Ba2Co3IrCu2 (Pm)

Ba2Co3IrCu2 was built from BaIr2Ni (R3m) by replacing Ni by Cu, then replacing 75% of the Ir by Co in an ordered pattern.

The geometry is from r2SCAN (500 eV cutoff) under symmetry constraints. Values from the hybrid HSE06 and PBEsol follow a separate relaxation.

Computing times, on virtual CPUs of a shared AMD EPYC server
Method | k-points | One run
r2SCAN | 8×6×5 | 3.8 min on 4 CPUs
PBEsol | 8×6×5 | 1.8 min on 2 CPUs
r2SCAN+rVV10 | 8×6×5 | 2.5 min on 2 CPUs
HSE06 | 7×5×4 | 3.9 min on 16 CPUs
PBEsol+DMFT (w2dynamics) | 8×6×6 | not given
One run is the wall time to compute the 8-atom cell from scratch, at fixed geometry with those k-points, plus any analysis of its bands, orbitals and charges, which differs between methods. DMFT's k-points and times are for primitive cells, which can have fewer atoms, and one run covers its bands and all the iterations of its loop.

r2SCAN tends to overstate a metal's moments. HSE06 tends to make a metal's bands too wide and its moments too large, so a GGA is often nearer to measurement. The density of states is a broadened average over interpolated bands, and can be 20% or more from the value at the Fermi level itself. Bulk Ba2Co3IrCu2 was computed with parallel spins. At its relaxed geometry under PBEsol, the lower of two antiparallel starts ends within 15 meV per magnetic atom, so the true order is left open. That test may not hold for r2SCAN, which finds much larger moments.

Monoclinic, Pm (No. 6), with a = 6.082 Å, b = 4.178 Å, c = 7.211 Å, β = 113.5°
Cu 1a (0.553, 0, 0.192), 1b (0.559, 1/2, 0.680)
Ba 1a (0.994, 0, 0.997), 1b (0.995, 1/2, 0.497)
Ir 1b (0.471, 1/2, 0.989)
Co 1a (0.469, 0, 0.492), 1a (0.444, 0, 0.809), 1b (0.444, 1/2, 0.320)

At 0 K, r2SCAN finds no imaginary vibration at the zone centre. In r2SCAN it is unstable against its elements.

Property | Method and value
Formation energy (eV/atom) | r2SCAN gives 0.056, PBEsol gives 0.103
Spin moment per atom (μB) | r2SCAN gives 0.56, HSE06 gives 0.76, PBEsol gives 0.40
Volume per atom (Å³) | r2SCAN gives 21.01, PBEsol gives 19.95
Bulk modulus (GPa) | PBEsol gives 79
Density of states within 0.4 eV of E_F (states/eV per atom) | r2SCAN gives 0.60, HSE06 gives 0.37, PBEsol gives 0.73
Shear modulus (GPa) | PBEsol gives 33

It has no band gap in r2SCAN. It has none in HSE06 either. Dynamical mean-field theory (PBEsol+DMFT in w2dynamics; U = 7.3 eV and J = 0.88 eV on Co d) describes the paramagnet at 600 K. Such results depend on U and J. The paramagnet is a metal whose quasiparticles are damped, so its mass enhancement is rough. It has a mass enhancement of 2.7 and unscreened d moments of up to 1.0 μB.